Relaxed structures: SrAl6ZrO12

Biaxial strain was applied to SrAl6ZrO12 in the (100) plane. Positive strain is tensile. Indices refer to the conventional cell of the ordered crystal (C2). The atoms and the rest of the lattice relaxed, so that the only stress is the imposed one.

SrAl6ZrO12 (C2), relaxed in PBE (GPAW):
{"group": "C2", "cell": {"a": 10.565, "b": 8.805, "c": 5.997, "beta": 115.86}, "sites": [["Al", "2a", 0, 0.1965, 0], ["Al", "2b", 0, 0.8126, 0.5], ["Al", "4c", 0.1982, 0.5601, 0.939], ["Al", "4c", 0.2009, 0.437, 0.4418], ["O", "4c", 0.1019, 0.2653, 0.3055], ["O", "4c", 0.1087, 0.9493, 0.4419], ["O", "4c", 0.1127, 0.0969, 0.8965], ["O", "4c", 0.1134, 0.7201, 0.7635], ["O", "4c", 0.1492, 0.5616, 0.188], ["O", "4c", 0.1744, 0.4146, 0.7157], ["Sr", "2a", 0, 0.8203, 0], ["Zr", "2b", 0, 0.161, 0.5]]}

SrAl6ZrO12 (C2), -1% biaxial strain in the (100) plane, relaxed in PBE (GPAW):
{"group": "C2", "cell": {"a": 10.584, "b": 8.715, "c": 5.937, "beta": 115.5}, "sites": [["Al", "2a", 0, 0.1947, 0], ["Al", "2b", 0, 0.8138, 0.5], ["Al", "4c", 0.199, 0.5596, 0.941], ["Al", "4c", 0.202, 0.4373, 0.4441], ["O", "4c", 0.1026, 0.266, 0.3032], ["O", "4c", 0.1088, 0.9502, 0.4385], ["O", "4c", 0.1128, 0.0951, 0.8957], ["O", "4c", 0.1157, 0.7202, 0.7619], ["O", "4c", 0.1492, 0.5649, 0.1912], ["O", "4c", 0.1715, 0.4105, 0.7166], ["Sr", "2a", 0, 0.8179, 0], ["Zr", "2b", 0, 0.1658, 0.5]]}

SrAl6ZrO12 (C2), -2% biaxial strain in the (100) plane, relaxed in PBE (GPAW):
{"group": "C2", "cell": {"a": 10.607, "b": 8.627, "c": 5.877, "beta": 115.07}, "sites": [["Al", "2a", 0, 0.1934, 0], ["Al", "2b", 0, 0.8144, 0.5], ["Al", "4c", 0.2, 0.5593, 0.9433], ["Al", "4c", 0.2033, 0.4375, 0.4468], ["O", "4c", 0.103, 0.2669, 0.3011], ["O", "4c", 0.1088, 0.9508, 0.4354], ["O", "4c", 0.1128, 0.0934, 0.8949], ["O", "4c", 0.1177, 0.7203, 0.7603], ["O", "4c", 0.1495, 0.5681, 0.1949], ["O", "4c", 0.1695, 0.4071, 0.7182], ["Sr", "2a", 0, 0.8162, 0], ["Zr", "2b", 0, 0.1694, 0.5]]}

SrAl6ZrO12 (C2), -3% biaxial strain in the (100) plane, relaxed in PBE (GPAW):
{"group": "C2", "cell": {"a": 10.634, "b": 8.539, "c": 5.817, "beta": 114.58}, "sites": [["Al", "2a", 0, 0.1927, 0], ["Al", "2b", 0, 0.8143, 0.5], ["Al", "4c", 0.2013, 0.5592, 0.9462], ["Al", "4c", 0.2047, 0.4376, 0.4498], ["O", "4c", 0.1034, 0.2679, 0.2992], ["O", "4c", 0.1087, 0.9513, 0.4327], ["O", "4c", 0.1126, 0.0917, 0.8941], ["O", "4c", 0.1195, 0.7202, 0.7588], ["O", "4c", 0.1502, 0.5712, 0.1992], ["O", "4c", 0.1683, 0.404, 0.7208], ["Sr", "2a", 0, 0.815, 0], ["Zr", "2b", 0, 0.1719, 0.5]]}

SrAl6ZrO12 (C2), -3% biaxial strain in the (100) plane, other dimensions held, relaxed in PBE (GPAW):
{"group": "C2", "cell": {"a": 10.506, "b": 8.539, "c": 5.817, "beta": 115.19}, "sites": [["Al", "2a", 0, 0.1895, 0], ["Al", "2b", 0, 0.8168, 0.5], ["Al", "4c", 0.1978, 0.5573, 0.945], ["Al", "4c", 0.202, 0.4392, 0.449], ["O", "4c", 0.105, 0.2671, 0.2985], ["O", "4c", 0.1096, 0.9526, 0.4319], ["O", "4c", 0.1137, 0.0894, 0.8945], ["O", "4c", 0.1203, 0.7206, 0.7594], ["O", "4c", 0.147, 0.5725, 0.1979], ["O", "4c", 0.1628, 0.4023, 0.717], ["Sr", "2a", 0, 0.8165, 0], ["Zr", "2b", 0, 0.1751, 0.5]]}
